Relaxed structures: MgF2

One point defect at a time was put into MgF2: F vacancy; Mg vacancy; H interstitial. The perfect cell has 24 atoms. Its lattice was held, and the atoms relaxed.

MgF2 (P42/mnm), relaxed in PBE+D3(BJ) (SIESTA):
{"group": "P4_2/mnm", "cell": {"a": 4.658, "c": 3.114}, "sites": [["F", "4g", 0.1962, 0.1962, 0.5], ["Mg", "2a", 0, 0, 0]]}

A neutral F vacancy in MgF2 (P42/mnm), 24-atom cell, spin-polarized, relaxed in PBE (Quantum ESPRESSO):
{"group": "Imm2", "cell": {"a": 6.633, "b": 12.362, "c": 6.633}, "sites": [["F", "2a", 0, 0, 0.3067], ["F", "2b", 0, 0.5, 0.3033], ["F", "2b", 0, 0.5, 0.6965], ["F", "4d", 0, 0.2502, 0.303], ["F", "4d", 0, 0.2517, 0.6962], ["F", "8e", 0.1962, 0.1247, 0.9992], ["F", "8e", 0.1966, 0.3748, 0.0008], ["Mg", "2a", 0, 0, 0.0008], ["Mg", "2b", 0, 0.5, 0.0002], ["Mg", "4d", 0, 0.1262, 0.5004], ["Mg", "4d", 0, 0.2499, 0.9994], ["Mg", "4d", 0, 0.3755, 0.4989]]}

A neutral F vacancy in MgF2 (P42/mnm), 24-atom cell, spin-polarized, relaxed in PBE+D3(BJ) (SIESTA) (doubtful):
{"group": "Imm2", "cell": {"a": 6.588, "b": 12.458, "c": 6.588}, "sites": [["F", "2a", 0, 0, 0.309], ["F", "2b", 0, 0.5, 0.3033], ["F", "2b", 0, 0.5, 0.6959], ["F", "4d", 0, 0.25, 0.3031], ["F", "4d", 0, 0.2519, 0.6961], ["F", "8e", 0.1958, 0.1246, 0.9978], ["F", "8e", 0.1966, 0.3751, 0.0019], ["Mg", "2a", 0, 0, 0.0004], ["Mg", "2b", 0, 0.5, 0.9995], ["Mg", "4d", 0, 0.1263, 0.5009], ["Mg", "4d", 0, 0.25, 0.9996], ["Mg", "4d", 0, 0.3755, 0.4985]]}

A neutral Mg vacancy in MgF2 (P42/mnm), 24-atom cell, spin-polarized, relaxed in PBE (Quantum ESPRESSO):
{"group": "Immm", "cell": {"a": 6.633, "b": 6.633, "c": 12.362}, "sites": [["F", "4e", 0.1983, 0, 0], ["F", "4f", 0.1682, 0, 0.5], ["F", "8l", 0, 0.2925, 0.1366], ["F", "8l", 0, 0.3038, 0.3739], ["F", "8m", 0.1979, 0, 0.2473], ["Mg", "2b", 0, 0.5, 0.5], ["Mg", "4i", 0, 0, 0.1212], ["Mg", "4i", 0, 0, 0.3668], ["Mg", "4j", 0, 0.5, 0.2481]]}

A neutral Mg vacancy in MgF2 (P42/mnm), 24-atom cell, spin-polarized, relaxed in PBE+D3(BJ) (SIESTA):
{"group": "Immm", "cell": {"a": 6.588, "b": 6.588, "c": 12.458}, "sites": [["F", "4e", 0.1986, 0, 0], ["F", "4f", 0.1741, 0, 0.5], ["F", "8l", 0, 0.2968, 0.1317], ["F", "8l", 0, 0.3039, 0.3734], ["F", "8m", 0.1969, 0, 0.2468], ["Mg", "2b", 0, 0.5, 0.5], ["Mg", "4i", 0, 0, 0.1209], ["Mg", "4i", 0, 0, 0.3679], ["Mg", "4j", 0, 0.5, 0.2474]]}

A neutral H interstitial in MgF2 (P42/mnm), 24-atom cell, spin-polarized, relaxed in PBE (Quantum ESPRESSO):
{"group": "I-4", "cell": {"a": 6.633, "c": 12.362}, "sites": [["F", "8g", 0.0514, 0.7494, 0.1847], ["F", "8g", 0.0539, 0.7544, 0.4364], ["F", "8g", 0.0552, 0.724, 0.9348], ["F", "8g", 0.0561, 0.7564, 0.6898], ["H", "2a", 0, 0, 0], ["Mg", "8g", 0.2457, 0.7535, 0.3114], ["Mg", "8g", 0.2462, 0.7513, 0.5621]]}

A neutral H interstitial in MgF2 (P42/mnm), 24-atom cell, spin-polarized, relaxed in PBE+D3(BJ) (SIESTA):
{"group": "I-4", "cell": {"a": 6.588, "c": 12.458}, "sites": [["F", "8g", 0.0526, 0.7498, 0.1843], ["F", "8g", 0.0541, 0.7559, 0.4358], ["F", "8g", 0.0555, 0.757, 0.6903], ["F", "8g", 0.0557, 0.7207, 0.9357], ["H", "2a", 0, 0, 0], ["Mg", "8g", 0.2438, 0.7513, 0.5622], ["Mg", "8g", 0.2464, 0.7522, 0.3115]]}
